Crystal record: Zn4CoIr7 (C2)

Zn4CoIr7 was modelled from RuCo2 (Immm; itself made from Co by substitution) by replacing 87.5% of the Co by Ir in an ordered pattern, then replacing Ru by Zn.

How was it computed?
We optimised the atoms and lattice with plane-wave PBEsol in our DFT code, keeping the symmetry. We then ran the hybrid HSE06 (our DFT code) on the result. For comparison we relaxed it with the machine-learned potential MACE-MPA-0.

Computing times, on virtual CPUs of a shared AMD EPYC server
Method | k-points | One run
PBEsol (our DFT code) | 7×5×5 | 1.8 min on 2 CPUs
r2SCAN (VASP) | 7×5×5 | not given
HSE06 (our DFT code) | 7×5×5 | 3 min on 12 CPUs
HSEsol (our DFT code) | 7×5×5 | 3.3 min on 12 CPUs
MACE-MPA-0 | n/a | under 1 s on 1 CPU
PBEsol+DMFT (w2dynamics) | 8×6×6 | not given
One run is the wall time to compute the 12-atom cell from scratch, at fixed geometry with those k-points, plus any analysis of its bands, orbitals and charges, which differs between methods. DMFT's k-points and times are for primitive cells, which can have fewer atoms, and one run covers its bands and all the iterations of its loop.

HSE06 tends to make a metal's bands too wide and its moments too large, so a GGA is often nearer to measurement. The density of states is a broadened average over interpolated bands, and can be 20% or more from the value at the Fermi level itself. Bulk Zn4CoIr7 was computed with parallel spins. At its relaxed geometry under PBEsol, the lower of two antiparallel starts ends within 15 meV per magnetic atom, so the true order is left open.

What does the calculation predict?
Method | Spin moment per atom (μB) | Volume per atom (Å³) | Bulk modulus (GPa) | Density of states within 0.4 eV of E_F (states/eV per atom)
PBEsol | 0.18 | 13.53 | n/a | 0.96
HSE06 | 0.17 | n/a | n/a | 0.48
MACE-MPA-0 | n/a | 14.00 | 228 | n/a

It has no band gap in PBEsol, and the states at the Fermi level are mainly Ir d. It has none in HSE06 or HSEsol either. Dynamical mean-field theory (PBEsol+DMFT in w2dynamics; U = 7.3 eV and J = 0.88 eV on Co d) describes the paramagnet at 600 K. Such results depend on U and J. The paramagnet is a Fermi liquid. It has a mass enhancement of 1.3 and unscreened d moments of up to 0.8 μB.

What is known of its stability?
At 0 K, MACE-MPA-0 finds no imaginary vibration in a supercell of 24 atoms.

Where are the atoms?
data_Zn4CoIr7
_symmetry_space_group_name_H-M 'C2'
_symmetry_Int_Tables_number 5
_cell_length_a 8.986
_cell_length_b 7.896
_cell_length_c 4.657
_cell_angle_alpha 90
_cell_angle_beta 100.58
_cell_angle_gamma 90
loop_
_atom_site_label
_atom_site_fract_x
_atom_site_fract_y
_atom_site_fract_z
Ir1 0.2481 0.0813 0.7497
Ir2 0 0.5847 0.5
Ir3 0 0.0798 0
Ir4 0.247 0.9186 0.2481
Ir5 0 0.4156 0
Co1 0 0.9203 0.5
Zn1 0.2544 0.2518 0.2544
Zn2 0 0.2459 0.5
Zn3 0 0.7505 0